Relaxed structures: Ag

The outermost plane of Ag on both faces of a (0001) film of Ag was replaced by Co, Ni or Au. The film has 3 atoms in its cell. They relaxed, at the in-plane lattice that an earlier step gave it.

A (0001) film of Ag, about 7 Å thick, with Co for the outermost Ag, spin-polarized, relaxed in PBE (VASP):
3
Lattice="2.9307 0 0 -1.4653 2.538 0 0 0 17.7509" pbc="T T F"
Co 0 1.692 6.745
Ag 1.465 0.846 8.875
Co 0 1.692 11.006

A (0001) film of Ag, about 7 Å thick, with Ni for the outermost Ag, spin-polarized, relaxed in PBE (VASP):
3
Lattice="2.9307 0 0 -1.4653 2.538 0 0 0 17.7509" pbc="T T F"
Ni 0 1.692 6.792
Ag 1.465 0.846 8.875
Ni 0 1.692 10.958

A (0001) film of Ag, about 7 Å thick, with Au for the outermost Ag, relaxed in PBE (VASP):
3
Lattice="2.9307 0 0 -1.4653 2.538 0 0 0 17.7509" pbc="T T F"
Au 0 1.692 6.488
Ag 1.465 0.846 8.875
Au 0 1.692 11.263
